Relaxed structures: Zr3CN2

A uniaxial stress strained Zr3CN2 along [1-100]. Positive strain is tensile. Indices refer to the conventional cell of the ordered crystal (P-3m1). On the cubic axes of the simpler crystal in which C and N aren't told apart, [1-100] is of the type <211>. The atoms and the rest of the lattice relaxed, so that the only stress is the imposed one.

Zr3CN2 (P-3m1), +0.75% uniaxial strain along [1-100], relaxed in PBEsol (Quantum ESPRESSO):
{"group": "C2/m", "cell": {"a": 5.675, "b": 3.247, "c": 7.922, "beta": 90.09}, "sites": [["C", "2a", 0, 0, 0], ["N", "4i", 0.1668, 0.5, 0.3387], ["Zr", "2c", 0, 0, 0.5], ["Zr", "4i", 0.1669, 0.5, 0.8344]]}

Zr3CN2 (P-3m1), +1.5% uniaxial strain along [1-100], relaxed in PBEsol (Quantum ESPRESSO):
{"group": "C2/m", "cell": {"a": 5.717, "b": 3.242, "c": 7.906, "beta": 90.16}, "sites": [["C", "2a", 0, 0, 0], ["N", "4i", 0.1668, 0.5, 0.3389], ["Zr", "2c", 0, 0, 0.5], ["Zr", "4i", 0.1671, 0.5, 0.8345]]}

Zr3CN2 (P-3m1), +2.25% uniaxial strain along [1-100], relaxed in PBEsol (Quantum ESPRESSO):
{"group": "C2/m", "cell": {"a": 5.76, "b": 3.237, "c": 7.892, "beta": 90.21}, "sites": [["C", "2a", 0, 0, 0], ["N", "4i", 0.1669, 0.5, 0.339], ["Zr", "2c", 0, 0, 0.5], ["Zr", "4i", 0.1674, 0.5, 0.8345]]}

Zr3CN2 (P-3m1), +2.25% uniaxial strain along [1-100], other dimensions held, relaxed in PBEsol (Quantum ESPRESSO):
{"group": "C2/m", "cell": {"a": 5.76, "b": 3.252, "c": 7.938, "beta": 90.0}, "sites": [["C", "2a", 0, 0, 0], ["N", "4i", 0.1669, 0.5, 0.6609], ["Zr", "2c", 0, 0, 0.5], ["Zr", "4i", 0.1675, 0.5, 0.1653]]}
